RbMgAsCl6 (P312)

This crystal was built from RbMgBiCl6 (P312) by replacing Bi by As.

Method
Our DFT code relaxed the cell in r2SCAN, with our DFT code's soft PAW datasets, plane waves to 500 eV, Gaussian smearing of 0.02 eV. That geometry also served for the hybrid HSE06 (VASP). A copy was also relaxed with PBEsol (our DFT code).

Computing times, on virtual CPUs of a shared AMD EPYC server
Method | k-points | One run
r2SCAN (our DFT code) | 5×5×4 | 51 s on 1 CPU
PBEsol (our DFT code) | 5×5×4 | 31 s on 1 CPU
r2SCAN+rVV10 (our DFT code) | 5×5×4 | 28 s on 1 CPU
TASK (VASP) | 5×5×4 | not given
HSE06 (VASP) | 3×3×2 | not given
DD-PBE0 (VASP) | 3×3×2 | not given
HSE06+BSE (VASP) | 4×4×4 | not given
One run is the wall time to compute the 9-atom cell from scratch, at fixed geometry with those k-points, plus any analysis of its bands, orbitals and charges, which differs between methods. One run of DD-PBE0 (VASP) leaves out the run for its permittivity. The time of a method with +BSE in its name includes its semilocal bands and screening, but not the run whose gap it borrows.

Structure
Trigonal, P312 (No. 149), with a = 6.498 Å, c = 7.374 Å
Mg 1f (2/3, 1/3, 1/2)
Cl 6l (0.3691, 0.0004, 0.306)
Rb 1a (0, 0, 0)
As 1d (1/3, 2/3, 1/2)

Rb has 6 Cl at 3.29 Å; Mg has 6 Cl at 2.51 Å; As has 6 Cl at 2.51 Å.

Stability
At 0 K, r2SCAN finds no imaginary vibration at the zone centre.

Properties
Band gap (eV): r2SCAN gives 3.89, HSE06 gives 4.54, PBEsol gives 3.58
Formation energy (eV/atom): r2SCAN gives −1.572, PBEsol gives −1.439
Volume per atom (Å³): r2SCAN gives 29.97, PBEsol gives 29.38
Mean static permittivity: r2SCAN gives 11.3, PBEsol gives 9.7
Bulk modulus (GPa): PBEsol gives 17
Harmonic-mean electron mass (m_e): r2SCAN gives 1.751, PBEsol gives 1.572

In r2SCAN the gap is nearly direct; the valence edge is mainly Cl p; the conduction edge is mainly As p and Cl p. TASK in the program VASP disagrees on the harmonic-mean electron mass, giving 3.328 m_e. The hybrid DD-PBE0 in the program VASP disagrees on the band gap, giving 5.85 eV. Local-orbital optB88-vdW in the program SIESTA has no result, as it relaxes the parent to another structure. Local-orbital rev-vdW-DF2 in the program CP2K has no result, as it failed a test of convergence. Excitons were added by the Bethe-Salpeter equation (HSE06+BSE, in VASP), on PBEsol bands moved rigidly to the gap of HSE06. In tests, such excitons' binding energies lay up to 35% above those of published calculations. The ions are held still. In a polar crystal their screening weakens the real binding, at times severalfold if it is well under 1 eV. The equation's k-mesh and limited bands can put its refractive index 5% off, or 10% near the absorption edge. HSE06's gap is often 1 to 3 eV too narrow in a wide-gap crystal, and about 1 eV in a thin film, which puts the excitons too low by as much, and an index up to 15% too high. In HSE06+BSE, the lowest direct exciton's binding energy is 1.18 eV, the lowest bright exciton's energy is 3.38 eV and the mean refractive index at 589 nm is 2.05. The binding energy counts from the smallest direct gap, and that exciton is bright.